Relaxed structures: BaHfAs2

One point defect at a time was put into BaHfAs2: As vacancy; Hf-on-Ba antisite. The perfect cell has 28 atoms. Its lattice was held, and the atoms relaxed.

A neutral As vacancy in BaHfAs2 (R-3m), 28-atom cell, relaxed in r2SCAN:
{"group": "R3", "cell": {"a": 10.799, "c": 22.137}, "sites": [["As", "3a", 0, 0, 0.7679], ["As", "9b", 0.045, 0.8075, 0.8996], ["As", "9b", 0.0545, 0.8177, 0.4318], ["As", "9b", 0.1451, 0.426, 0.2329], ["As", "9b", 0.1469, 0.4357, 0.7716], ["Ba", "3a", 0, 0, 0.0018], ["Ba", "9b", 0.051, 0.8135, 0.6666], ["Ba", "9b", 0.1404, 0.4228, 0.0002], ["Hf", "3a", 0, 0, 0.5012], ["Hf", "9b", 0.052, 0.7864, 0.162], ["Hf", "9b", 0.1385, 0.4327, 0.5005]]}

A neutral As vacancy in BaHfAs2 (R-3m), 28-atom cell, relaxed in PBEsol:
{"group": "R3", "cell": {"a": 10.624, "c": 21.954}, "sites": [["As", "3a", 0, 0, 0.7674], ["As", "9b", 0.0443, 0.8073, 0.9003], ["As", "9b", 0.0557, 0.8188, 0.4312], ["As", "9b", 0.1451, 0.4254, 0.2338], ["As", "9b", 0.1469, 0.436, 0.7706], ["Ba", "3a", 0, 0, 0.0015], ["Ba", "9b", 0.0512, 0.814, 0.6668], ["Ba", "9b", 0.1415, 0.4227, 0.0004], ["Hf", "3a", 0, 0, 0.5013], ["Hf", "9b", 0.0518, 0.7863, 0.162], ["Hf", "9b", 0.138, 0.4324, 0.5006]]}

A neutral Hf-on-Ba antisite in BaHfAs2 (R-3m), 28-atom cell, relaxed in r2SCAN:
{"group": "R3", "cell": {"a": 10.799, "c": 22.137}, "sites": [["As", "3a", 0, 0, 0.2379], ["As", "3a", 0, 0, 0.7702], ["As", "9b", 0.0432, 0.8191, 0.9053], ["As", "9b", 0.0484, 0.8084, 0.4393], ["As", "9b", 0.1423, 0.4258, 0.2361], ["As", "9b", 0.1535, 0.4415, 0.7681], ["Ba", "9b", 0.0515, 0.81, 0.6716], ["Ba", "9b", 0.1427, 0.4249, 0.0051], ["Hf", "3a", 0, 0, 0.5049], ["Hf", "3a", 0, 0, 0.9657], ["Hf", "9b", 0.0519, 0.8163, 0.1702], ["Hf", "9b", 0.1367, 0.4242, 0.5007]]}

A neutral Hf-on-Ba antisite in BaHfAs2 (R-3m), 28-atom cell, relaxed in PBEsol:
{"group": "R3", "cell": {"a": 10.624, "c": 21.954}, "sites": [["As", "3a", 0, 0, 0.2358], ["As", "3a", 0, 0, 0.7676], ["As", "9b", 0.0417, 0.8174, 0.9031], ["As", "9b", 0.0496, 0.8095, 0.436], ["As", "9b", 0.1426, 0.4256, 0.2343], ["As", "9b", 0.1557, 0.4459, 0.7639], ["Ba", "9b", 0.052, 0.8104, 0.6693], ["Ba", "9b", 0.1435, 0.4246, 0.0022], ["Hf", "3a", 0, 0, 0.5023], ["Hf", "3a", 0, 0, 0.9679], ["Hf", "9b", 0.0481, 0.8115, 0.1685], ["Hf", "9b", 0.1347, 0.4248, 0.4982]]}
